CrTa4NbSi6 (P2/m)

CrTa4NbSi6 was modelled from CrTa4NbC6 (P2/m; itself made from TaC by substitution) by replacing C by Si.

Method
We optimised the atoms and lattice with plane-wave r2SCAN in our DFT code, keeping the symmetry. For comparison we relaxed it with the hybrid HSE06 (our DFT code) and PBEsol (our DFT code).

Computing times, on virtual CPUs of a shared AMD EPYC server
Method | k-points | One run
r2SCAN (our DFT code) | 5×9×4 | 2 min on 1 CPU
PBEsol (our DFT code) | 5×9×4 | 73 s on 1 CPU
MS1 (VASP) | 5×9×4 | not given
r2SCAN+rVV10 (our DFT code) | 5×9×4 | 55 s on 2 CPUs
HSE06 (our DFT code) | 5×9×4 | 74 s on 8 CPUs
HISS (our DFT code) | 5×9×4 | 79 s on 8 CPUs
PBEsol+DMFT (w2dynamics) | 10×6×4 | not given
One run is the wall time to compute the 12-atom cell from scratch, at fixed geometry with those k-points, plus any analysis of its bands, orbitals and charges, which differs between methods. DMFT's k-points and times are for primitive cells, which can have fewer atoms, and one run covers its bands and all the iterations of its loop.

A machine-learned potential finds that this structure, once disturbed, distorts and gains at least 363 meV per atom. r2SCAN tends to overstate a metal's moments. HSE06 tends to make a metal's bands too wide and its moments too large, so a GGA is often nearer to measurement. The spins were started parallel, and another order may lie lower.

Structure
data_CrTa4NbSi6
_symmetry_space_group_name_H-M 'P2/m'
_symmetry_Int_Tables_number 10
_cell_length_a 6.204
_cell_length_b 3.633
_cell_length_c 8.883
_cell_angle_alpha 90
_cell_angle_beta 90.7
_cell_angle_gamma 90
loop_
_atom_site_label
_atom_site_fract_x
_atom_site_fract_y
_atom_site_fract_z
Si1 0.3254 0 0.3349
Si2 0.1559 0.5 0.6615
Si3 0.5 0.5 0
Si4 0 0 0
Cr1 0 0 0.5
Nb1 0.5 0.5 0.5
Ta1 0.6661 0 0.1636
Ta2 0.1706 0.5 0.16

Properties
Formation energy (eV/atom): r2SCAN gives −0.020, HSE06 gives −0.053, PBEsol gives −0.040
Spin moment per atom (μB): r2SCAN gives 0.22, HSE06 gives 0.24, PBEsol gives 0.15
Volume per atom (Å³): r2SCAN gives 16.68, HSE06 gives 16.65, PBEsol gives 16.08
Bulk modulus (GPa): r2SCAN gives 143, PBEsol gives 148

It has no band gap in r2SCAN, and the states at the Fermi level are mainly Ta d and Si p. It has none in HSE06 or HISS either. Dynamical mean-field theory (PBEsol+DMFT in w2dynamics; U = 4.5 eV and J = 0.7 eV on Cr d; U = 3 eV and J = 0.48 eV on Nb d) describes the paramagnet at 600 K. Such results depend on U and J. The paramagnet is a metal whose carriers scatter off the localised d electrons of Cr, so no mass enhancement is given. It has unscreened d moments of up to 2.8 μB.

Stability
At 0 K, PBEsol finds it unstable, with imaginary vibration at the zone centre (down to 103i cm⁻¹).